Relaxed structures: CaCdSn

One point defect at a time was put into CaCdSn: Cd vacancy; Sn vacancy (next to 3 Ca and 6 Cd); Sn vacancy (next to 6 Ca and 3 Cd). The perfect cell has 27 atoms. Its lattice was held, and the atoms relaxed.

CaCdSn (P31m), relaxed in LDA (Quantum ESPRESSO):
{"group": "P31m", "cell": {"a": 7.446, "c": 4.55}, "sites": [["Ca", "3c", 0, 0.5737, 0.4999], ["Cd", "3c", 0, 0.251, 0.0001], ["Sn", "1a", 0, 0, 0.5002], ["Sn", "2b", "1/3", "2/3", 0.9999]]}

A neutral Cd vacancy in CaCdSn (P31m), 27-atom cell, relaxed in LDA (Quantum ESPRESSO):
26
Lattice="7.4461 0 4.5498 -3.7231 6.4485 4.5498 -3.7231 -6.4485 4.5498" pbc="T T T"
Sn 0.166 0 2.2
Sn -3.702 -2.14 4.544
Cd -0.882 -1.579 4.479
Cd -0.882 1.579 4.479
Sn -3.702 2.14 4.544
Sn -0.103 -4.339 4.566
Cd 1.881 0 4.594
Sn -0.103 4.339 4.566
Ca 1.585 -2.746 6.813
Ca 4.342 0 6.821
Ca 1.585 2.746 6.813
Ca -2.12 -3.616 6.862
Ca -3.318 0 6.878
Sn -0.085 0 6.851
Ca -2.12 3.616 6.862
Cd 2.85 -4.858 9.086
Sn 0.028 -4.293 9.099
Cd 1.847 0 9.062
Sn 0.028 4.293 9.099
Cd 2.85 4.858 9.086
Cd -1.007 -1.597 9.172
Cd -1.007 1.597 9.172
Ca -3.272 0 11.333
Ca 1.604 -2.773 11.357
Sn 0.066 0 11.394
Ca 1.604 2.773 11.357

A neutral Sn vacancy (next to 3 Ca and 6 Cd) in CaCdSn (P31m), 27-atom cell, relaxed in LDA (Quantum ESPRESSO):
{"group": "R3m", "cell": {"a": 12.897, "c": 13.649}, "sites": [["Ca", "9b", 0.0491, 0.5245, 0.1679], ["Ca", "9b", 0.051, 0.5255, 0.496], ["Ca", "9b", 0.0612, 0.5306, 0.8354], ["Cd", "9b", 0.1538, 0.0769, 0.0075], ["Cd", "9b", 0.1546, 0.0773, 0.3283], ["Cd", "9b", 0.1735, 0.0868, 0.6654], ["Sn", "3a", 0, 0, 0.508], ["Sn", "3a", 0, 0, 0.8257], ["Sn", "18c", 0.0004, 0.3391, 0.6664]]}

A neutral Sn vacancy (next to 6 Ca and 3 Cd) in CaCdSn (P31m), 27-atom cell, relaxed in LDA (Quantum ESPRESSO):
{"group": "R3", "cell": {"a": 12.897, "c": 13.649}, "sites": [["Ca", "9b", 0.0458, 0.8563, 0.8401], ["Ca", "9b", 0.0489, 0.8555, 0.1626], ["Ca", "9b", 0.0505, 0.8599, 0.4987], ["Cd", "9b", 0.1635, 0.4175, 0.3311], ["Cd", "9b", 0.1688, 0.4146, 0.0001], ["Cd", "9b", 0.1723, 0.4353, 0.6676], ["Sn", "3a", 0, 0, 0.3272], ["Sn", "3a", 0, 0, 0.6722], ["Sn", "9b", 0.0013, 0.6725, 0.6673], ["Sn", "9b", 0.0016, 0.3373, 0.4994]]}
